Computed properties of MnWB2 (Amm2)

MnWB2 was derived from MnVC2 (Amm2; itself made from CrB by substitution) by replacing V by W, then replacing C by B.

The geometry is from PBEsol (GPAW, 500 eV cutoff) under symmetry constraints. Single-point runs followed with r2SCAN+rVV10 (VASP). Values from the machine-learned potential PET-OMat-S follow a separate relaxation.

Computing times, on virtual CPUs of a shared server
Method | k-points | One run
PBEsol (GPAW) | 15×12×12 | 2 min on 4 CPUs
r2SCAN+rVV10 (VASP) | 15×12×12 | not given
PET-OMat-S | n/a | under 1 s on 1 CPU
One run is the wall time to compute the 4-atom cell from scratch, at fixed geometry with those k-points, plus any analysis of its bands, orbitals and charges, which differs between methods.

The cell's proportions changed by 40% as it relaxed. The formation energy's elemental references include antiferromagnetic fcc Mn. Bulk MnWB2 was computed with parallel spins. At its relaxed geometry under PBEsol, the lower of two antiparallel starts ends about 15 meV per magnetic atom higher, and no other order was tried.

data_MnWB2
_symmetry_space_group_name_H-M 'Amm2'
_symmetry_Int_Tables_number 38
_cell_length_a 3.003
_cell_length_b 3.079
_cell_length_c 8.054
_cell_angle_alpha 90
_cell_angle_beta 90
_cell_angle_gamma 90
loop_
_atom_site_label
_atom_site_fract_x
_atom_site_fract_y
_atom_site_fract_z
B1 0.5 0 0.441
B2 0 0 0.5684
W1 0 0 0.8517
Mn1 0.5 0 0.1389

At 0 K, PET-OMat-S finds no imaginary vibration in a supercell of 64 atoms.

Property | Method and value
Formation energy (eV/atom) | PBEsol gives −0.455, PET-OMat-S gives −0.420
Spin moment per atom (μB) | PBEsol gives 0.46, r2SCAN+rVV10 gives 0.59
Volume per atom (Å³) | PBEsol gives 9.31, PET-OMat-S gives 9.52
Bulk modulus (GPa) | PET-OMat-S gives 276

It has no band gap in PBEsol, and the states at the Fermi level are mainly Mn d and W d.